Relaxed structures: CrFeB4

One point defect at a time was put into CrFeB4: B vacancy (site 1 of 2); Cr-on-Fe antisite. The perfect cell has 24 atoms. Its lattice was held, and the atoms relaxed.

CrFeB4 (P-6m2), relaxed in PBEsol (GPAW):
{"group": "P-6m2", "cell": {"a": 2.778, "c": 6.941}, "sites": [["B", "2h", "1/3", "2/3", 0.3055], ["B", "2i", "2/3", "1/3", 0.2029], ["Cr", "1c", "1/3", "2/3", 0], ["Fe", "1f", "2/3", "1/3", 0.5]]}

A neutral B vacancy (site 1 of 2) in CrFeB4 (P-6m2), 24-atom cell, spin-polarized, relaxed in PBEsol (GPAW):
{"group": "P3m1", "cell": {"a": 5.556, "c": 6.941}, "sites": [["B", "1b", "1/3", "2/3", 0.8017], ["B", "1c", "2/3", "1/3", 0.3056], ["B", "1c", "2/3", "1/3", 0.6961], ["B", "3d", 0.1656, 0.3312, 0.3075], ["B", "3d", 0.168, 0.336, 0.6947], ["B", "3d", 0.3322, 0.1661, 0.7972], ["B", "3d", 0.3345, 0.1672, 0.2037], ["Cr", "1c", "2/3", "1/3", 0.0016], ["Cr", "3d", 0.1635, 0.327, 0.9961], ["Fe", "1b", "1/3", "2/3", 0.4941], ["Fe", "3d", 0.3339, 0.167, 0.5002]]}

A neutral Cr-on-Fe antisite in CrFeB4 (P-6m2), 24-atom cell, spin-polarized, relaxed in PBEsol (GPAW):
{"group": "P-6m2", "cell": {"a": 5.556, "c": 6.941}, "sites": [["B", "2g", 0, 0, 0.2045], ["B", "2h", "1/3", "2/3", 0.3039], ["B", "6n", 0.3342, 0.1671, 0.3029], ["B", "6n", 0.5002, 0.0004, 0.2024], ["Cr", "1b", 0, 0, 0.5], ["Cr", "1c", "1/3", "2/3", 0], ["Cr", "3j", 0.3359, 0.1679, 0], ["Fe", "3k", 0.0019, 0.501, 0.5]]}
